Crystal record: Tl2NiAsO4 (P21)

The starting structure is that of Tl2CuAsO4 (P21), with Cu replaced by Ni.

VASP relaxed the atoms and the lattice in PBE+U, with PBE PAW potentials (O, Ni_pv, As, Tl_d), a 520 eV cutoff, Gaussian smearing of 0.05 eV, U = 6.2 eV on Ni d and 4×4×3 k-points along the computed cell's own vectors. r2SCAN was run once at that geometry, with no U, from the same starting spins. The spins are collinear and spin–orbit coupling is left out, so no moment has an orbital part. An atom's moment is the part within a sphere round it, so the atoms' moments needn't add up to the cell's. In a test, such moments on V to Ni lay typically 0.2 to 0.4 μB from measured ordered moments. In a test, a search of spin orders like the one below ended with antiparallel spins for three in four known antiferromagnets, and with parallel ones for seven in eight ferromagnets.

Computing times, on virtual CPUs of a shared Intel Xeon server
Method | k-points | Work | Runs | Total CPU time
PBE+U (VASP) | 4×4×3 | 1 cell of 16 atoms, relaxed | 16 | 5.4 h
r2SCAN (VASP) | 4×4×3 | 1 cell of 16 atoms, fixed geometry | 1 | 57 min
A total includes any relaxation, mostly from another method's geometry, and further runs for band edges, spin states, other properties or references, whose cells and meshes can differ.

A machine-learned potential finds that the relaxed structure, once disturbed, distorts and gains about 9 meV per atom or more. The PBE+U formation energy is against the pure elements, each relaxed by the same method but with no U on Ni. It includes the fitted corrections of Wang et al. (2021) that the Materials Project uses: −0.687 eV for each O and −2.541 eV for each Ni. In a test on known compounds, such values lay typically 0.05 eV per atom from measured enthalpies, and over 0.18 in one case of ten. It doesn't show whether the crystal is stable against other compounds.

The crystal is monoclinic (P21). Its 16-atom cell in fractional coordinates:
a, b, c = 6.317, 5.33, 9.098 Å; α, β, γ = 90°, 101.56°, 90°
O 0.1929 0.3221 0.7918
O 0.148 0.916 0.5971
O 0.4642 0.4746 0.1882
O 0.5358 0.9746 0.8118
O 0.8501 0.3284 0.0931
O 0.8071 0.8221 0.2082
O 0.852 0.416 0.4029
O 0.1499 0.8284 0.9069
Ni 0.6811 0.0022 0.0182
Ni 0.3189 0.5022 0.9818
As 0.7437 0.5058 0.2215
As 0.2563 0.0058 0.7785
Tl 0.7935 0.5174 0.8174
Tl 0.7411 0.9808 0.486
Tl 0.2065 0.0174 0.1826
Tl 0.2589 0.4808 0.514

Spin moments in μB, in the same order of atoms:
PBE+U: 0.00 0.00 0.01 0.01 0.01 0.00 0.00 0.01 1.01 1.01 0.00 0.00 −0.01 0.00 −0.01 0.00
r2SCAN: 0.01 0.00 0.02 0.02 0.02 0.01 0.00 0.02 1.02 1.02 0.00 0.00 −0.01 0.00 −0.01 0.00

Property | Method and value
Net spin moment of the 16-atom cell | PBE+U gives 2.00 μB, r2SCAN gives 2.00 μB
Formation energy | PBE+U gives −1.217 eV/atom
Volume | PBE+U gives 18.76 Å³ per atom

In PBE+U the state given has parallel spins, and a gap at the computed k-points. Its spins started with sizes of 3 μB on Ni. The crystal was first relaxed from a start with parallel spins, and one other pattern of signs was then tried at that geometry. The first state is the one given. The other had antiparallel spins that cancel, and lay 2 meV per atom of Ni above it. So small a difference leaves the true order open. The relaxation kept the symmetry of the atoms and their starting spins. Any distortions of under 0.02 Å were then averaged out.